Relaxed structures: VCoNiSi

In VCoNiSi at 16 GPa, every Co atom was replaced by Mn or Ru. Each began in the structure of VCoNiSi, and the atoms and the lattice relaxed at 16 GPa within its symmetry.

VCoNiSi (I-4m2), at 16 GPa, relaxed in PBE (GPAW):
{"group": "I-4m2", "cell": {"a": 4.114, "c": 5.107}, "sites": [["Co", "2d", 0, 0.5, 0.75], ["Ni", "2c", 0, 0.5, 0.25], ["Si", "2b", 0, 0, 0.5], ["V", "2a", 0, 0, 0]]}

VMnNiSi (F-43m), at 16 GPa, spin-polarized, relaxed in PBE (GPAW):
{"group": "F-43m", "cell": {"a": 5.586}, "sites": [["Mn", "4d", 0.25, 0.25, 0.75], ["Ni", "4c", 0.25, 0.25, 0.25], ["Si", "4b", 0, 0, 0.5], ["V", "4a", 0, 0, 0]]}
